Computed properties of ZrHfGeS6 (P3m1)

This crystal was built from ZrTiSnS6 (P3m1; itself made from SnS2 by substitution) by replacing Sn by Ge, then replacing Ti by Hf.

The geometry is from r2SCAN+rVV10 (our DFT code, 500 eV cutoff) under symmetry constraints. Single-point runs followed with G0W0@HSE06 (VASP). Values from rVV10 (our DFT code) follow a separate relaxation.

Computing times, on virtual CPUs of a shared AMD EPYC server
Method | k-points | One run
r2SCAN+rVV10 (our DFT code) | 10×10×2 | 74 s on 1 CPU
rVV10 (our DFT code) | 10×10×2 | 47 s on 1 CPU
TPSS (VASP) | 10×10×2 | not given
MVS (VASP) | 10×10×2 | not given
revM06 (VASP) | 5×5×1 | not given
HSE06 (VASP) | 10×10×2 | not given
G0W0@HSE06 (VASP) | 6×6×1 | not given
evGW0@r2SCAN (VASP) | 6×6×1 | not given
One run is the wall time to compute the 9-atom cell from scratch, at fixed geometry with those k-points, plus any analysis of its bands, orbitals and charges, which differs between methods. HSE06 (VASP) takes its exact exchange from every second k-point along each axis.

The G0W0@HSE06 gap is rough, as its basis and k-mesh aren't fully converged. The formation energy's elemental references include the S8 molecule.

The crystal is trigonal, P3m1 (No. 156), with a = 3.575 Å, c = 17.544 Å. Its sites are S 1b (1/3, 2/3, 0.0855), 1c (2/3, 1/3, 0.2571), 1b (1/3, 2/3, 0.4098), 1c (2/3, 1/3, 0.5796), 1b (1/3, 2/3, 0.7492), 1c (2/3, 1/3, 0.9188); Hf 1a (0, 0, 0.0021); Zr 1a (0, 0, 0.6644); Ge 1a (0, 0, 0.3335).

Property | r2SCAN+rVV10 | G0W0@HSE06 | rVV10
Band gap (eV) | 0.63 | 1.55 | 0.25
Formation energy (eV/atom) | −1.349 | n/a | −1.218
Volume per atom (Å³) | 21.57 | n/a | 22.00
Bulk modulus (GPa) | n/a | n/a | 39

In r2SCAN+rVV10 the gap is indirect; the valence edge is mainly S p; the conduction edge is mainly S p and Ge s. The self-consistent evGW0@r2SCAN in the program VASP gives a band gap of 1.46 eV. revM06 typically makes a semiconductor's gap 1.3 eV too wide. The hybrid revM06 in the program VASP disagrees on the band gap, giving 2.66 eV. LDA in the program GPAW disagrees on the volume per atom, giving 19.84 Å³.

At 0 K, r2SCAN+rVV10 finds no imaginary vibration at the zone centre.